Relaxed structures: Pd2PtCo3O6

Films of Pd2PtCo3O6 with (100) faces were cut to different thicknesses. Each has the bulk's composition, and bare surfaces. Indices refer to the conventional cell of the ordered crystal (C2/m). The in-plane lattice was held at the bulk's, and all atoms relaxed.

Pd2PtCo3O6 (C2/m), relaxed in LDA:
{"group": "C2/m", "cell": {"a": 14.178, "b": 2.779, "c": 6.662, "beta": 116.53}, "sites": [["Co", "2d", 0, 0.5, 0.5], ["Co", "4i", 0.1669, 0, 0.8335], ["O", "4i", 0.0748, 0.5, 0.8132], ["O", "4i", 0.0919, 0, 0.5217], ["O", "4i", 0.2418, 0, 0.1459], ["Pd", "4i", 0.1666, 0, 0.3332], ["Pt", "2b", 0, 0.5, 0]]}

The (100) surface of Pd2PtCo3O6 (C2/m), 6.3 Å film, relaxed in LDA:
12
Lattice="2.7794 0 0 0 6.662 0 0 0 19.1255" pbc="T T F"
O 1.39 2.605 6.647
Co 1.39 1.162 7.492
Pd 1.39 4.267 7.513
O 1.39 6.084 8.352
O 0 1.435 8.628
Pt 0 3.164 9.563
Co 0 6.495 9.563
O 0 4.894 10.497
O 1.39 0.245 10.773
Pd 1.39 2.061 11.612
Co 1.39 5.167 11.634
O 1.39 3.723 12.478

The (100) surface of Pd2PtCo3O6 (C2/m), 12.7 Å film, relaxed in LDA:
24
Lattice="2.7794 0 0 0 6.662 0 0 0 25.4608" pbc="T T F"
O 1.39 2.611 6.64
Co 1.39 1.172 7.482
Pd 1.39 4.262 7.517
O 1.39 6.084 8.338
O 0 1.447 8.627
Co 0 6.504 9.533
Pt 0 3.163 9.591
O 0 4.892 10.506
O 1.39 0.266 10.715
Pd 1.39 1.991 11.677
Co 1.39 5.333 11.675
O 1.39 3.721 12.628
O 0 5.772 12.833
Pd 0 0.84 13.784
Co 0 4.16 13.786
O 0 2.565 14.746
O 1.39 4.601 14.954
Co 1.39 2.989 15.928
Pt 1.39 6.33 15.87
O 1.39 1.384 16.833
O 0 3.409 17.123
Pd 0 5.231 17.944
Co 0 1.659 17.979
O 0 0.22 18.82

The (100) surface of Pd2PtCo3O6 (C2/m), 19.0 Å film, relaxed in LDA:
36
Lattice="2.7794 0 0 0 6.662 0 0 0 31.7962" pbc="T T F"
O 1.39 2.611 6.636
Co 1.39 1.173 7.478
Pd 1.39 4.263 7.512
O 1.39 6.084 8.333
O 0 1.447 8.622
Co 0 6.504 9.528
Pt 0 3.163 9.586
O 0 4.892 10.502
O 1.39 0.267 10.709
Pd 1.39 1.991 11.672
Co 1.39 5.335 11.67
O 1.39 3.723 12.622
O 0 5.772 12.829
Pd 0 0.833 13.785
Co 0 4.164 13.779
O 0 2.562 14.732
O 1.39 4.611 14.949
Co 1.39 2.998 15.898
Pt 1.39 6.329 15.898
O 1.39 1.384 16.847
O 0 3.434 17.064
Co 0 1.831 18.017
Pd 0 5.162 18.011
O 0 0.224 18.967
O 1.39 2.273 19.174
Co 1.39 0.661 20.126
Pd 1.39 4.004 20.124
O 1.39 5.728 21.087
O 0 1.103 21.294
Pt 0 2.832 22.21
Co 0 6.153 22.269
O 0 4.548 23.174
O 1.39 6.573 23.464
Pd 1.39 1.733 24.284
Co 1.39 4.823 24.318
O 1.39 3.384 25.16
